Relaxed structures: Sr2In2Bi2As

One point defect at a time was put into Sr2In2Bi2As: As vacancy; In vacancy. The perfect cell has 28 atoms. Its lattice was held, and the atoms relaxed.

Sr2In2Bi2As (C2/m), relaxed in r2SCAN:
{"group": "C2/m", "cell": {"a": 12.986, "b": 4.324, "c": 8.598, "beta": 111.87}, "sites": [["As", "2a", 0, 0, 0], ["Bi", "4i", 0.2009, 0, 0.6029], ["In", "4i", 0.2223, 0, 0.1081], ["Sr", "4i", 0.0133, 0.5, 0.2617]]}

Sr2In2Bi2As (C2/m), relaxed in PBEsol:
{"group": "C2/m", "cell": {"a": 12.839, "b": 4.272, "c": 8.469, "beta": 111.38}, "sites": [["As", "2a", 0, 0, 0], ["Bi", "4i", 0.1991, 0, 0.601], ["In", "4i", 0.2229, 0, 0.1085], ["Sr", "4i", 0.0129, 0.5, 0.2628]]}

A neutral As vacancy in Sr2In2Bi2As (C2/m), 28-atom cell, relaxed in r2SCAN:
{"group": "C2/m", "cell": {"a": 17.196, "b": 8.649, "c": 12.986, "beta": 111.87}, "sites": [["As", "2b", 0, 0.5, 0], ["As", "4h", 0, 0.2482, 0.5], ["Bi", "4i", 0.1967, 0.5, 0.8009], ["Bi", "4i", 0.2048, 0, 0.8], ["Bi", "8j", 0.1889, 0.2313, 0.2974], ["In", "4i", 0.038, 0, 0.1815], ["In", "4i", 0.0543, 0.5, 0.2243], ["In", "8j", 0.0564, 0.2404, 0.7248], ["Sr", "4i", 0.1306, 0.5, 0.515], ["Sr", "4i", 0.1313, 0, 0.5105], ["Sr", "8j", 0.1316, 0.2501, 0.012]]}

A neutral As vacancy in Sr2In2Bi2As (C2/m), 28-atom cell, relaxed in PBEsol:
{"group": "C2/m", "cell": {"a": 16.937, "b": 8.544, "c": 12.839, "beta": 111.38}, "sites": [["As", "2b", 0, 0.5, 0], ["As", "4h", 0, 0.2484, 0.5], ["Bi", "4i", 0.1939, 0.5, 0.8016], ["Bi", "4i", 0.2074, 0, 0.8034], ["Bi", "8j", 0.1925, 0.2298, 0.2988], ["In", "4i", 0.0408, 0, 0.1789], ["In", "4i", 0.0553, 0.5, 0.2252], ["In", "8j", 0.054, 0.2338, 0.7247], ["Sr", "4i", 0.1307, 0.5, 0.5143], ["Sr", "4i", 0.132, 0, 0.5105], ["Sr", "8j", 0.1315, 0.2485, 0.0113]]}

A neutral In vacancy in Sr2In2Bi2As (C2/m), 28-atom cell, relaxed in r2SCAN:
27
Lattice="0 8.6486 0 3.2084 4.3243 -7.9772 -12.9858 0 -0.0097" pbc="T T T"
As -3.344 6.487 -7.914
As -3.344 10.81 -7.914
In -0.762 6.462 -7.149
In -7.284 8.649 -7.071
In -0.762 10.835 -7.149
Sr -10.41 6.454 -5.971
Sr -10.41 10.844 -5.971
Sr -4.055 4.324 -5.84
Sr -3.968 8.649 -5.825
Bi -0.661 8.649 -4.861
Bi -0.7 4.324 -4.821
Bi -7.175 6.545 -4.75
Bi -7.175 10.753 -4.75
Bi -9.06 4.324 -3.316
Bi -2.631 2.167 -3.183
Bi -2.631 6.482 -3.183
Bi -9.053 8.649 -3.097
Sr 0.643 2.135 -2.105
Sr 0.643 6.514 -2.105
Sr -5.826 4.324 -2.033
Sr -5.78 8.649 -2.005
In -9.035 2.286 -0.915
In -2.541 4.324 -0.888
In -9.035 6.363 -0.915
In -2.391 8.649 -0.874
As -0.003 4.324 -0.045
As -12.899 8.649 -0.039

A neutral In vacancy in Sr2In2Bi2As (C2/m), 28-atom cell, relaxed in PBEsol:
27
Lattice="0 8.5441 0 3.1322 4.272 -7.868 -12.8386 0 -0.0744" pbc="T T T"
As -3.338 6.395 -7.858
As -3.338 10.693 -7.858
In -0.786 6.328 -7.075
In -0.786 10.76 -7.075
In -7.242 8.544 -6.99
Sr -10.341 6.374 -5.951
Sr -10.341 10.714 -5.951
Sr -4.034 4.272 -5.782
Sr -3.968 8.544 -5.808
Bi -7.125 6.328 -4.779
Bi -0.681 8.544 -4.826
Bi -7.125 10.76 -4.779
Bi -0.705 4.272 -4.725
Bi -2.628 2.094 -3.156
Bi -9.047 4.272 -3.215
Bi -2.628 6.45 -3.156
Bi -8.937 8.544 -3.189
Sr 0.647 2.113 -2.106
Sr -5.794 4.272 -2.051
Sr 0.647 6.431 -2.106
Sr -5.706 8.544 -2.064
In -8.992 2.121 -0.868
In -2.533 4.272 -0.88
In -8.992 6.423 -0.868
In -2.287 8.544 -0.852
As -0.002 4.272 -0.061
As -12.639 8.544 -0.085
